Orthorhombic AgCrMnO4 from first principles

The starting structure is that of LiCoVO4 (Cmcm), with V replaced by Cr, Co replaced by Mn, and Li replaced by Ag.

Method
VASP relaxed the atoms and the lattice in PBE+U, with PBE PAW potentials (O, Cr_pv, Mn_pv, Ag), a 520 eV cutoff, Gaussian smearing of 0.05 eV, U = 3.7 eV on Cr d, U = 3.9 eV on Mn d and 5×5×4 k-points along the computed cell's own vectors. r2SCAN was run once at that geometry, with no U, from the same starting spins. Its potential for Cr has the 3p shell in the core. The spins are collinear and spin–orbit coupling is left out, so no moment has an orbital part. An atom's moment is the part within a sphere round it, so the atoms' moments needn't add up to the cell's. In a test, such moments on V to Ni lay typically 0.2 to 0.4 μB from measured ordered moments. In a test, a search of spin orders like the one below ended with antiparallel spins for three in four known antiferromagnets, and with parallel ones for seven in eight ferromagnets.

Computing times, on virtual CPUs of a shared Intel Xeon server
Method | k-points | Work | Runs | Total CPU time
PBE+U (VASP) | 5×5×4 | 1 cell of 14 atoms, relaxed | 8 | 4.2 h
r2SCAN (VASP) | 5×5×4 | 1 cell of 14 atoms, fixed geometry | 1 | 23 min
A total includes any relaxation, mostly from another method's geometry, and further runs for band edges, spin states, other properties or references, whose cells and meshes can differ.

In a metal, r2SCAN tends to overstate moments. The PBE+U formation energy is against the pure elements, each relaxed by the same method but with no U on Cr or Mn. It includes the fitted corrections of Wang et al. (2021) that the Materials Project uses: −0.687 eV for each O, −1.999 eV for each Cr and −1.668 eV for each Mn. In a test on known compounds, such values lay typically 0.05 eV per atom from measured enthalpies, and over 0.18 in one case of ten. It doesn't show whether the crystal is stable against other compounds.

Structure
The crystal is orthorhombic, Cmcm (No. 63), with a = 5.821 Å, b = 9.066 Å, c = 6.873 Å. These and the sites are of the conventional cell, and the computed one has 14 atoms.

Element | Site | Position | Spin moment in PBE+U (μB) | Spin moment in r2SCAN (μB)
O | 8f | 0, 0.2304, 0.0510 | −0.06 | −0.02
O | 8g | 0.2540, 0.4537, 1/4 | −0.04 | −0.03
Cr | 4c | 0, 0.3451, 1/4 | 1.43 | 1.42
Mn | 4a | 0, 0, 0 | 4.57 | 4.43
Ag | 4c | 0, 0.6752, 1/4 | 0.00 | −0.01

Results
Net spin moment of the 14-atom cell: PBE+U gives 12.00 μB, r2SCAN gives 12.00 μB
Formation energy: PBE+U gives −1.528 eV/atom
Volume: PBE+U gives 12.95 Å³ per atom

In PBE+U the state given has parallel spins, and no gap or one of under 0.1 eV. Its spins started with sizes of 4 μB on Cr and 5 μB on Mn. The crystal was first relaxed from a start with parallel spins, and two other patterns of signs were then tried at that geometry. The first state is the one given. The nearest other had antiparallel spins that cancel, and lay 20 meV per atom of Cr or Mn above it. An order that wasn't tried may lie lower. The relaxation kept the symmetry of the atoms and their starting spins. Any distortions of under 0.02 Å were then averaged out.